Relaxed structures: Sr2Pd3InSn4

One point defect at a time was put into Sr2Pd3InSn4: Sn vacancy (site 1 of 3); Sn vacancy (site 3 of 3); In interstitial. The perfect cell has 30 atoms. Its lattice was held, and the atoms relaxed.

Sr2Pd3InSn4 (P-4m2), relaxed in r2SCAN+D3(BJ):
{"group": "P-4m2", "cell": {"a": 4.514, "c": 11.661}, "sites": [["In", "1b", 0.5, 0.5, 0], ["Pd", "1a", 0, 0, 0], ["Pd", "2g", 0, 0.5, 0.6275], ["Sn", "1c", 0.5, 0.5, 0.5], ["Sn", "1d", 0, 0, 0.5], ["Sn", "2g", 0, 0.5, 0.8536], ["Sr", "2g", 0, 0.5, 0.2562]]}

A neutral Sn vacancy (site 1 of 3) in Sr2Pd3InSn4 (P-4m2), 30-atom cell, relaxed in r2SCAN:
{"group": "C222", "cell": {"a": 6.43, "b": 19.291, "c": 11.703}, "sites": [["In", "2b", 0, 0.5, 0], ["In", "4g", 0, 0.1596, 0], ["Pd", "2a", 0, 0, 0], ["Pd", "4g", 0, 0.3391, 0], ["Pd", "4k", 0.25, 0.25, 0.6321], ["Pd", "8l", 0.245, 0.0849, 0.377], ["Sn", "2d", 0, 0, 0.5], ["Sn", "4h", 0, 0.1712, 0.5], ["Sn", "4h", 0, 0.3353, 0.5], ["Sn", "4k", 0.25, 0.25, 0.8614], ["Sn", "8l", 0.2487, 0.4195, 0.1511], ["Sr", "4k", 0.25, 0.25, 0.2517], ["Sr", "8l", 0.2497, 0.416, 0.7361]]}

A neutral Sn vacancy (site 1 of 3) in Sr2Pd3InSn4 (P-4m2), 30-atom cell, relaxed in PBEsol:
{"group": "C222", "cell": {"a": 6.366, "b": 19.099, "c": 11.638}, "sites": [["In", "2b", 0, 0.5, 0], ["In", "4g", 0, 0.1603, 0], ["Pd", "2a", 0, 0, 0], ["Pd", "4g", 0, 0.3382, 0], ["Pd", "4k", 0.25, 0.25, 0.6316], ["Pd", "8l", 0.2476, 0.0837, 0.3762], ["Sn", "2d", 0, 0, 0.5], ["Sn", "4h", 0, 0.17, 0.5], ["Sn", "4h", 0, 0.3358, 0.5], ["Sn", "4k", 0.25, 0.25, 0.8598], ["Sn", "8l", 0.2482, 0.4193, 0.151], ["Sr", "4k", 0.25, 0.25, 0.253], ["Sr", "8l", 0.2496, 0.0839, 0.7369]]}

A neutral Sn vacancy (site 1 of 3) in Sr2Pd3InSn4 (P-4m2), 30-atom cell, relaxed in r2SCAN+D3(BJ):
{"group": "C222", "cell": {"a": 6.383, "b": 19.15, "c": 11.661}, "sites": [["In", "2b", 0, 0.5, 0], ["In", "4g", 0, 0.1601, 0], ["Pd", "2a", 0, 0, 0], ["Pd", "4g", 0, 0.3383, 0], ["Pd", "4k", 0.25, 0.25, 0.632], ["Pd", "8l", 0.2483, 0.0837, 0.3767], ["Sn", "2d", 0, 0, 0.5], ["Sn", "4h", 0, 0.1703, 0.5], ["Sn", "4h", 0, 0.3354, 0.5], ["Sn", "4k", 0.25, 0.25, 0.8604], ["Sn", "8l", 0.2481, 0.4193, 0.1511], ["Sr", "4k", 0.25, 0.25, 0.2525], ["Sr", "8l", 0.2498, 0.0839, 0.7364]]}

A neutral Sn vacancy (site 3 of 3) in Sr2Pd3InSn4 (P-4m2), 30-atom cell, relaxed in r2SCAN:
29
Lattice="4.547 -4.547 0 4.547 9.094 0 0 0 11.7029" pbc="T T T"
Pd 4.547 0 0.017
Pd 0.092 0.05 0.114
In 2.274 2.274 0.057
Pd 4.455 4.497 0.114
Sn 6.821 4.547 1.56
Sn 2.365 -0.131 1.671
Sn 6.729 0.131 1.671
Sr 4.592 -2.314 2.97
Sr 4.502 2.314 2.97
Sr 4.547 6.821 3.057
Pd 6.821 4.547 4.284
Pd 2.294 -0.007 4.373
Pd 6.8 0.007 4.373
Sn 4.542 -4.501 5.837
Sn 4.552 4.501 5.837
Sn 2.326 -2.288 5.853
Sn 4.547 0 5.926
Sn 2.274 2.274 5.892
Sn 6.768 2.288 5.853
Pd 4.547 6.821 7.158
Pd 4.551 -2.288 7.449
Pd 4.543 2.288 7.449
Sr 6.821 4.547 8.701
Sr 2.231 0.042 8.76
Sr 2.316 4.505 8.76
Sn 4.36 -2.248 10.17
Sn 4.734 2.248 10.17
In 7.513 2.301 11.404
In 6.128 6.793 11.404

A neutral Sn vacancy (site 3 of 3) in Sr2Pd3InSn4 (P-4m2), 30-atom cell, relaxed in PBEsol:
29
Lattice="4.5016 -4.5016 0 4.5016 9.0033 0 0 0 11.6379" pbc="T T T"
Pd 4.502 0 0.014
Pd 0.095 0.073 0.116
In 2.251 2.251 0.063
Pd 4.407 4.429 0.116
Sn 6.752 4.502 1.552
Sn 2.349 -0.158 1.658
Sn 6.655 0.158 1.658
Sr 4.56 -2.297 2.964
Sr 4.443 2.297 2.964
Sr 4.502 6.752 3.03
Pd 2.27 -0.012 4.333
Pd 6.733 0.012 4.333
Pd 6.752 4.502 4.254
Sn 4.499 -4.475 5.812
Sn 2.286 -2.265 5.829
Sn 6.718 2.265 5.829
Sn 4.504 4.475 5.812
Sn 4.502 0 5.892
Sn 2.251 2.251 5.856
Pd 4.502 6.752 7.207
Pd 4.501 -2.267 7.412
Pd 4.502 2.267 7.412
Sr 6.752 4.502 8.646
Sr 2.205 0.051 8.713
Sr 2.297 4.451 8.713
Sn 4.305 -2.221 10.11
Sn 4.698 2.221 10.11
In 7.46 2.287 11.297
In 6.045 6.716 11.297

A neutral Sn vacancy (site 3 of 3) in Sr2Pd3InSn4 (P-4m2), 30-atom cell, relaxed in r2SCAN+D3(BJ):
29
Lattice="4.5138 -4.5138 0 4.5138 9.0276 0 0 0 11.6606" pbc="T T T"
Pd 4.514 0 0.014
Pd 0.092 0.058 0.104
In 2.257 2.257 0.058
Pd 4.422 4.456 0.104
Sn 6.771 4.514 1.554
Sn 2.349 -0.139 1.663
Sn 6.679 0.139 1.663
Sr 4.562 -2.299 2.965
Sr 4.466 2.299 2.965
Sr 4.514 6.771 3.037
Pd 2.273 -0.013 4.346
Pd 6.755 0.013 4.346
Pd 6.771 4.514 4.263
Sn 4.508 -4.482 5.824
Sn 2.297 -2.272 5.842
Sn 6.731 2.272 5.842
Sn 4.519 4.481 5.824
Sn 4.514 0 5.899
Sn 2.257 2.257 5.864
Pd 4.514 6.771 7.202
Pd 4.519 -2.271 7.423
Pd 4.509 2.271 7.423
Sr 2.211 0.043 8.728
Sr 2.303 4.47 8.728
Sr 6.771 4.514 8.676
Sn 4.328 -2.228 10.123
Sn 4.7 2.228 10.123
In 7.457 2.288 11.347
In 6.084 6.74 11.347

A neutral In interstitial in Sr2Pd3InSn4 (P-4m2), 30-atom cell, relaxed in r2SCAN:
31
Lattice="4.547 -4.547 0 4.547 9.094 0 0 0 11.7029" pbc="T T T"
In 2.274 -2.274 0.072
Pd 4.513 0.145 0.096
In 2.443 2.281 0.123
In 6.651 2.266 0.123
Pd 4.581 4.402 0.096
In 0 0 0.197
Sn 2.274 4.547 1.79
Sn 2.424 -0.026 1.906
Sn 6.67 4.573 1.906
Sr 4.574 -2.32 3.132
Sr 4.52 6.867 3.132
Sr 4.547 2.274 3.15
Pd 2.274 4.547 4.386
Pd 2.222 -0.014 4.521
Pd 6.873 4.561 4.521
Sn 4.588 -0.041 5.85
Sn 4.506 4.588 5.85
Sn 2.268 2.297 5.895
Sn 6.826 2.25 5.895
Sn 2.274 -2.274 5.973
Sn 0 0 6.071
Pd 4.547 2.274 7.306
Pd 4.594 -2.248 7.444
Pd 4.5 6.795 7.444
Sr 2.643 0.005 8.611
Sr 6.451 4.542 8.611
Sr 2.274 4.547 8.696
Pd 0 0 9.147
Sn 4.547 2.274 9.962
Sn 4.656 -2.079 10.116
Sn 4.438 6.626 10.116

A neutral In interstitial in Sr2Pd3InSn4 (P-4m2), 30-atom cell, relaxed in PBEsol:
31
Lattice="4.5016 -4.5016 0 4.5016 9.0033 0 0 0 11.6379" pbc="T T T"
In 2.251 -2.251 0.05
Pd 4.48 0.139 0.093
In 2.427 2.246 0.131
In 6.577 2.255 0.131
Pd 4.523 4.363 0.093
In 0 0 0.215
Sn 2.251 4.502 1.784
Sn 2.423 -0.042 1.902
Sn 6.581 4.544 1.902
Sr 4.537 -2.309 3.112
Sr 4.502 2.251 3.134
Sr 4.466 6.811 3.112
Pd 2.251 4.502 4.356
Pd 2.199 -0.022 4.485
Pd 6.804 4.524 4.485
Sn 4.538 -0.043 5.818
Sn 4.465 4.545 5.818
Sn 6.758 2.233 5.857
Sn 2.246 2.269 5.857
Sn 2.251 -2.251 5.951
Sn 0 0 6.032
Pd 4.502 2.251 7.269
Pd 4.553 -2.233 7.417
Pd 4.451 6.735 7.417
Sr 2.616 0.005 8.556
Sr 2.251 4.502 8.629
Sr 6.387 4.497 8.556
Pd 0 0 9.124
Sn 4.502 2.251 9.896
Sn 4.626 -2.037 10.057
Sn 4.378 6.539 10.057

A neutral In interstitial in Sr2Pd3InSn4 (P-4m2), 30-atom cell, relaxed in r2SCAN+D3(BJ):
31
Lattice="4.5138 -4.5138 0 4.5138 9.0276 0 0 0 11.6606" pbc="T T T"
In 2.257 -2.257 0.068
Pd 4.484 0.139 0.097
In 2.422 2.263 0.124
In 6.606 2.251 0.124
Pd 4.544 4.375 0.097
In 0 0 0.2
Sn 2.257 4.514 1.786
Sn 2.407 -0.028 1.899
Sn 6.621 4.542 1.899
Sr 4.541 -2.304 3.116
Sr 4.514 2.257 3.136
Sr 4.487 6.818 3.116
Pd 2.257 4.514 4.365
Pd 2.205 -0.016 4.496
Pd 6.823 4.53 4.496
Sn 4.552 -0.039 5.829
Sn 4.476 4.553 5.829
Sn 6.776 2.235 5.873
Sn 2.252 2.278 5.873
Sn 2.257 -2.257 5.953
Sn 0 0 6.044
Pd 4.514 2.257 7.288
Pd 4.561 -2.23 7.424
Pd 4.466 6.744 7.424
Sr 2.623 0.005 8.581
Sr 6.404 4.508 8.581
Sr 2.257 4.514 8.662
Pd 0 0 9.119
Sn 4.514 2.257 9.928
Sn 4.623 -2.056 10.08
Sn 4.404 6.57 10.08
